Relaxed structures: Sn2SeTe

Films of Sn2SeTe with (11-20) faces were cut to different thicknesses. Each has the bulk's composition, and bare surfaces. Indices refer to the conventional cell of the ordered crystal (R-3m). The in-plane lattice was held at the bulk's, and all atoms relaxed.

Sn2SeTe (R-3m), relaxed in PBE (CP2K):
{"group": "R-3m", "cell": {"a": 4.428, "c": 21.672}, "sites": [["Se", "3a", 0, 0, 0], ["Sn", "6c", 0, 0, 0.2555], ["Te", "3b", 0, 0, 0.5]]}

The (11-20) surface of Sn2SeTe (R-3m), 4.3 Å film, relaxed in PBE (CP2K):
8
Lattice="7.6575 0.0062 0 -2.5689 7.2306 0 0 0 15.1616" pbc="T T F"
Te 3.829 0.003 6.512
Sn 1.19 1.852 6.622
Sn 3.899 5.385 6.622
Se -1.284 3.615 6.815
Se 0 0 8.346
Sn 5.183 1.769 8.539
Sn -0.095 5.468 8.539
Te 2.544 3.618 8.65

The (11-20) surface of Sn2SeTe (R-3m), 6.5 Å film, relaxed in PBE (CP2K):
12
Lattice="7.6575 0.0062 0 -2.5689 7.2306 0 0 0 17.3231" pbc="T T F"
Te 3.829 0.003 6.437
Sn 1.111 1.772 6.554
Sn 3.977 5.465 6.554
Se -1.284 3.615 6.682
Se 0 0 8.662
Sn 5.137 1.821 8.662
Te 2.544 3.618 8.662
Sn -0.048 5.415 8.662
Se -1.284 3.615 10.641
Sn 1.111 1.772 10.77
Sn 3.977 5.465 10.77
Te 3.829 0.003 10.886

The (11-20) surface of Sn2SeTe (R-3m), 8.6 Å film, relaxed in PBEsol (VASP):
16
Lattice="7.4698 0 0 -2.5116 7.0693 0 0 0 19.4847" pbc="T T F"
Te 3.735 0 6.423
Sn 1.101 1.724 6.644
Se -1.256 3.535 6.608
Sn 3.857 5.345 6.644
Sn 5.057 1.769 8.401
Sn -0.099 5.3 8.401
Se 0 0 8.52
Te 2.479 3.535 8.558
Te 3.735 0 10.927
Se -1.256 3.535 10.965
Sn 1.157 1.765 11.083
Sn 3.801 5.304 11.083
Sn 5.113 1.811 12.841
Sn -0.155 5.258 12.841
Se 0 0 12.877
Te 2.479 3.535 13.062

The (11-20) surface of Sn2SeTe (R-3m), 8.6 Å film, relaxed in PBE (CP2K):
16
Lattice="7.6575 0.0062 0 -2.5689 7.2306 0 0 0 19.4847" pbc="T T F"
Te 3.829 0.003 6.292
Sn 1.147 1.797 6.512
Se -1.284 3.615 6.511
Sn 3.942 5.44 6.512
Sn 5.178 1.802 8.305
Sn -0.09 5.435 8.305
Se 0 0 8.352
Te 2.544 3.618 8.481
Te 3.829 0.003 11.004
Se -1.284 3.615 11.132
Sn 1.195 1.82 11.179
Sn 3.894 5.417 11.179
Se 0 0 12.974
Sn 5.226 1.825 12.973
Sn -0.138 5.412 12.973
Te 2.544 3.618 13.192

The (11-20) surface of Sn2SeTe (R-3m), 10.8 Å film, relaxed in PBEsol (VASP):
20
Lattice="7.4698 0 0 -2.5116 7.0693 0 0 0 21.6463" pbc="T T F"
Te 3.735 0 6.495
Sn 1.088 1.696 6.619
Sn 3.87 5.373 6.619
Se -1.256 3.535 6.698
Se 0 0 8.587
Sn 5.047 1.785 8.571
Te 2.479 3.535 8.589
Sn -0.089 5.284 8.571
Te 3.735 0 10.823
Sn 1.128 1.757 10.823
Se -1.256 3.535 10.823
Sn 3.831 5.313 10.823
Se 0 0 13.06
Sn 5.047 1.785 13.075
Te 2.479 3.535 13.057
Sn -0.089 5.284 13.075
Se -1.256 3.535 14.949
Sn 1.088 1.696 15.027
Sn 3.87 5.373 15.027
Te 3.735 0 15.152

The (11-20) surface of Sn2SeTe (R-3m), 10.8 Å film, relaxed in PBE (CP2K):
20
Lattice="7.6575 0.0062 0 -2.5689 7.2306 0 0 0 21.6463" pbc="T T F"
Te 3.829 0.003 6.368
Sn 1.131 1.768 6.514
Sn 3.958 5.469 6.514
Se -1.284 3.615 6.597
Se 0 0 8.474
Sn 5.167 1.823 8.491
Te 2.544 3.618 8.544
Sn -0.079 5.414 8.491
Te 3.829 0.003 10.823
Sn 1.14 1.795 10.823
Se -1.284 3.615 10.823
Sn 3.949 5.442 10.823
Te 2.544 3.618 13.102
Se 0 0 13.173
Sn 5.167 1.823 13.155
Sn -0.079 5.414 13.155
Se -1.284 3.615 15.049
Sn 1.131 1.768 15.133
Sn 3.958 5.469 15.133
Te 3.829 0.003 15.279
